Relaxed structures: VWCo2Si2

The amount of Ni in VWCo2Si2 was varied, by putting it in place of one Co atom (12-fold site) in cells of 24 and 12 atoms. In each cell the atoms and the lattice relaxed.

VWCo2Si2 (Pmc21), relaxed in PBE (VASP):
{"group": "Pmc2_1", "cell": {"a": 3.558, "b": 6.884, "c": 6.031}, "sites": [["Co", "2a", 0, 0.189, 0.1431], ["Co", "2b", 0.5, 0.3095, 0.8541], ["Si", "2a", 0, 0.1192, 0.7727], ["Si", "2b", 0.5, 0.3707, 0.2266], ["V", "2b", 0.5, 0.0783, 0.4761], ["W", "2a", 0, 0.4196, 0.5274]]}

VWCo2Si2 (Pmc21), relaxed in r2SCAN+SOC (our DFT code):
{"group": "Pmc2_1", "cell": {"a": 3.524, "b": 6.836, "c": 6.002}, "sites": [["Co", "2a", 0, 0.1886, 0.1421], ["Co", "2b", 0.5, 0.3097, 0.8552], ["Si", "2a", 0, 0.1188, 0.7736], ["Si", "2b", 0.5, 0.3703, 0.2256], ["V", "2b", 0.5, 0.0784, 0.4766], ["W", "2a", 0, 0.4188, 0.5269]]}

Ni substituting for Co (12-fold site) in VWCo2Si2 (Pmc21), 12.5% Ni, relaxed in PBEsol (our DFT code):
24
Lattice="-3.5353 0.0059 -5.9696 3.5353 0.0059 -5.9696 3.5353 -6.8211 0.0068" pbc="T T T"
Si 1.768 -4.282 -10.578
Si 0.009 -0.792 -10.31
Co 1.768 -2.103 -9.824
V 1.768 -6.258 -9.09
W 3.545 -3.958 -8.782
Co 0.001 -1.284 -8.096
Si 1.768 -2.517 -7.6
Si 3.539 -6.007 -7.318
Co 1.768 -4.706 -6.85
Co 5.303 -4.708 -6.831
V -1.768 -0.514 -6.115
V 1.768 -0.521 -6.102
W -0.003 -2.864 -5.808
W 3.539 -2.864 -5.808
Co -0.005 -5.524 -5.112
Co 3.541 -5.524 -5.112
Si 1.768 -4.308 -4.627
Si -0.009 -0.798 -4.34
Ni 1.768 -2.107 -3.866
V 1.768 -6.281 -3.118
W 3.526 -3.964 -2.812
Co -0.001 -1.29 -2.126
Si 1.768 -2.522 -1.618
Si 3.532 -6.013 -1.348

Ni substituting for Co (12-fold site) in VWCo2Si2 (Pmc21), 25% Ni, relaxed in PBEsol (our DFT code):
12
Lattice="-3.5382 0 0 0 0.0127 -5.9693 0 -6.8308 0.0145" pbc="T T T"
W 0 -2.864 -5.809
Co 0 -5.526 -5.106
Si -1.769 -4.301 -4.619
Si 0 -0.787 -4.339
Ni -1.769 -2.11 -3.861
V -1.769 -6.258 -3.113
W 0 -3.981 -2.799
Co 0 -1.29 -2.121
Si -1.769 -2.528 -1.616
Si 0 -6.024 -1.339
Co -1.769 -4.721 -0.869
V -1.769 -0.52 -0.138

Ni substituting for Co (12-fold site) in VWCo2Si2 (Pmc21), 25% Ni, relaxed in PBE (VASP):
12
Lattice="-3.5649 0 0 0 0.0135 -6.0304 0 -6.9022 0.0154" pbc="T T T"
W 0 -2.888 -5.867
Co 0 -5.583 -5.157
Si -1.782 -4.338 -4.666
Si 0 -0.795 -4.383
Ni -1.782 -2.132 -3.9
V -1.782 -6.314 -3.148
W 0 -4.028 -2.825
Co 0 -1.302 -2.14
Si -1.782 -2.563 -1.632
Si 0 -6.085 -1.352
Co -1.782 -4.77 -0.876
V -1.782 -0.533 -0.143

Ni substituting for Co (12-fold site) in VWCo2Si2 (Pmc21), 25% Ni, relaxed in r2SCAN+SOC (our DFT code):
12
Lattice="-3.5282 0 0 0 0.0126 -6.0029 0 -6.8555 0.0145" pbc="T T T"
W 0 -2.863 -5.839
Co 0 -5.549 -5.143
Si -1.764 -4.311 -4.652
Si 0 -0.787 -4.356
Ni -1.764 -2.117 -3.876
V -1.764 -6.27 -3.134
W 0 -4.006 -2.817
Co 0 -1.291 -2.133
Si -1.764 -2.546 -1.631
Si 0 -6.046 -1.343
Co -1.764 -4.739 -0.865
V -1.764 -0.531 -0.14
